Relaxed structures: Co3Pt3Ni

Films of Co3Pt3Ni with (11-20) faces were cut to different thicknesses. Each has the bulk's composition, and bare surfaces. Indices refer to the conventional cell of the ordered crystal (R3m). The in-plane lattice was held at the bulk's, and all atoms relaxed.

Co3Pt3Ni (R3m), spin-polarized, relaxed in r2SCAN:
{"group": "R3m", "cell": {"a": 2.663, "c": 44.641}, "sites": [["Co", "3a", 0, 0, 0.0023], ["Co", "3a", 0, 0, 0.1418], ["Co", "3a", 0, 0, 0.433], ["Ni", "3a", 0, 0, 0.8513], ["Pt", "3a", 0, 0, 0.2885], ["Pt", "3a", 0, 0, 0.5659], ["Pt", "3a", 0, 0, 0.7173]]}

The (11-20) surface of Co3Pt3Ni (R3m), 4.0 Å film, spin-polarized, relaxed in PBEsol:
21
Lattice="14.8227 0.0035 0 -0.4732 4.5575 0 0 0 15.6475" pbc="T T F"
Pt 1.924 0.957 6.488
Pt 12.265 3.573 6.504
Pt 3.942 4.246 6.496
Co 10.414 0.295 6.721
Co 8.335 1.674 6.738
Co 14.547 2.251 6.69
Ni 6.204 2.966 6.691
Ni 6.417 0.694 7.824
Pt 12.497 1.298 7.824
Pt 4.169 1.964 7.824
Co 10.232 2.542 7.824
Pt 1.727 3.237 7.824
Co 8.054 3.987 7.824
Co 14.305 4.528 7.824
Co 10.414 0.295 8.926
Co 8.335 1.674 8.909
Co 14.547 2.251 8.957
Ni 6.204 2.966 8.956
Pt 12.265 3.573 9.144
Pt 1.924 0.957 9.16
Pt 3.942 4.246 9.152

The (11-20) surface of Co3Pt3Ni (R3m), 4.0 Å film, spin-polarized, relaxed in r2SCAN:
21
Lattice="14.9609 0.0078 0 -0.4763 4.5874 0 0 0 15.6475" pbc="T T F"
Pt 1.94 0.965 6.516
Pt 12.346 3.543 6.512
Pt 4.012 4.331 6.507
Co 10.52 0.245 6.713
Co 8.418 1.706 6.736
Co 14.669 2.276 6.673
Ni 6.274 3.011 6.681
Ni 6.478 0.78 7.824
Pt 12.622 1.254 7.824
Pt 4.233 2.045 7.824
Co 10.341 2.504 7.824
Pt 1.738 3.251 7.824
Co 8.097 4.037 7.824
Co 14.421 4.529 7.824
Co 10.52 0.245 8.934
Co 8.418 1.706 8.912
Co 14.669 2.276 8.975
Ni 6.274 3.011 8.967
Pt 1.94 0.965 9.132
Pt 12.346 3.543 9.135
Pt 4.012 4.331 9.141

The (11-20) surface of Co3Pt3Ni (R3m), 5.3 Å film, spin-polarized, relaxed in PBEsol:
28
Lattice="14.8227 0.0035 0 -0.4732 4.5575 0 0 0 16.9712" pbc="T T F"
Pt 1.899 0.986 6.458
Pt 12.25 3.617 6.5
Pt 3.962 4.189 6.465
Co 14.535 2.29 6.744
Co 10.416 0.328 6.837
Ni 6.24 2.901 6.807
Co 8.325 1.647 6.885
Ni 6.404 0.601 7.744
Pt 12.502 1.34 7.738
Pt 4.168 1.903 7.742
Pt 1.721 3.264 7.723
Co 14.787 0.021 7.776
Co 10.213 2.637 7.778
Co 8.081 3.93 7.82
Co 10.45 0.358 9.193
Pt 1.958 0.985 9.248
Co 8.318 1.651 9.151
Co 14.55 2.3 9.195
Ni 6.168 2.88 9.227
Pt 12.266 3.619 9.233
Pt 3.932 4.181 9.23
Co 10.18 2.606 10.135
Co 8.088 3.926 10.086
Co 14.772 0.011 10.227
Ni 6.477 0.622 10.165
Pt 12.487 1.338 10.471
Pt 4.199 1.91 10.506
Pt 1.662 3.264 10.514

The (11-20) surface of Co3Pt3Ni (R3m), 5.3 Å film, spin-polarized, relaxed in r2SCAN:
28
Lattice="14.9609 0.0078 0 -0.4763 4.5874 0 0 0 16.9712" pbc="T T F"
Pt 1.896 0.995 6.444
Pt 4.017 4.205 6.45
Pt 12.388 3.659 6.464
Co 14.675 2.302 6.715
Co 10.544 0.301 6.842
Ni 6.272 2.917 6.798
Co 8.396 1.693 6.916
Pt 12.621 1.368 7.739
Pt 4.197 1.904 7.722
Pt 1.732 3.284 7.718
Co 14.443 4.579 7.735
Ni 6.444 0.633 7.759
Co 10.327 2.656 7.765
Co 8.165 3.971 7.8
Co 10.566 0.363 9.207
Co 8.403 1.677 9.171
Co 14.681 2.285 9.236
Ni 6.206 2.926 9.213
Pt 12.383 3.662 9.232
Pt 3.959 4.198 9.249
Pt 1.97 0.99 9.253
Co 10.306 2.595 10.129
Co 8.157 3.987 10.055
Ni 6.51 0.624 10.173
Co 14.913 0.008 10.256
Pt 12.626 1.366 10.507
Pt 4.255 1.911 10.522
Pt 1.657 3.289 10.527

The (11-20) surface of Co3Pt3Ni (R3m), 6.6 Å film, spin-polarized, relaxed in PBEsol:
35
Lattice="14.8227 0.0035 0 -0.4732 4.5575 0 0 0 18.295" pbc="T T F"
Pt 1.915 0.969 6.467
Pt 12.221 3.588 6.514
Pt 3.973 4.233 6.488
Co 14.521 2.261 6.728
Co 10.39 0.298 6.824
Ni 6.26 2.961 6.796
Co 8.341 1.654 6.871
Pt 12.483 1.316 7.738
Pt 4.185 1.945 7.716
Pt 1.716 3.246 7.706
Ni 6.442 0.664 7.826
Co 14.292 4.548 7.777
Co 10.192 2.588 7.861
Co 8.082 3.945 7.916
Co 10.422 0.355 9.147
Pt 1.917 0.952 9.147
Co 8.322 1.614 9.147
Co 14.565 2.305 9.147
Ni 6.202 2.895 9.147
Pt 12.28 3.602 9.147
Pt 3.965 4.227 9.147
Co 10.192 2.588 10.434
Co 8.082 3.945 10.379
Ni 6.442 0.664 10.469
Co 14.292 4.548 10.518
Pt 12.483 1.316 10.557
Pt 4.185 1.945 10.579
Pt 1.716 3.246 10.589
Co 8.341 1.654 11.424
Co 10.39 0.298 11.471
Ni 6.26 2.961 11.499
Co 14.521 2.261 11.567
Pt 1.915 0.969 11.828
Pt 12.221 3.588 11.781
Pt 3.973 4.233 11.807

The (11-20) surface of Co3Pt3Ni (R3m), 6.6 Å film, spin-polarized, relaxed in r2SCAN:
35
Lattice="14.9609 0.0078 0 -0.4763 4.5874 0 0 0 18.295" pbc="T T F"
Pt 1.933 0.976 6.452
Pt 12.329 3.613 6.491
Pt 4.049 4.245 6.463
Co 14.666 2.277 6.689
Co 10.487 0.288 6.827
Ni 6.308 2.951 6.78
Co 8.41 1.702 6.887
Co 14.433 4.563 7.644
Pt 12.608 1.331 7.725
Pt 4.231 1.946 7.705
Pt 1.737 3.264 7.696
Ni 6.483 0.68 7.809
Co 10.313 2.613 7.857
Co 8.117 3.993 7.928
Co 10.509 0.401 9.147
Pt 1.898 0.94 9.147
Co 8.424 1.664 9.147
Co 14.694 2.325 9.147
Ni 6.246 2.921 9.147
Pt 12.426 3.644 9.147
Pt 4.003 4.244 9.147
Co 10.313 2.613 10.438
Co 8.117 3.993 10.367
Ni 6.483 0.68 10.486
Pt 12.608 1.331 10.57
Pt 4.231 1.946 10.59
Pt 1.737 3.264 10.599
Co 14.433 4.563 10.651
Co 8.41 1.702 11.408
Co 10.487 0.288 11.468
Ni 6.308 2.951 11.515
Co 14.666 2.277 11.606
Pt 1.933 0.976 11.843
Pt 12.329 3.613 11.804
Pt 4.049 4.245 11.832
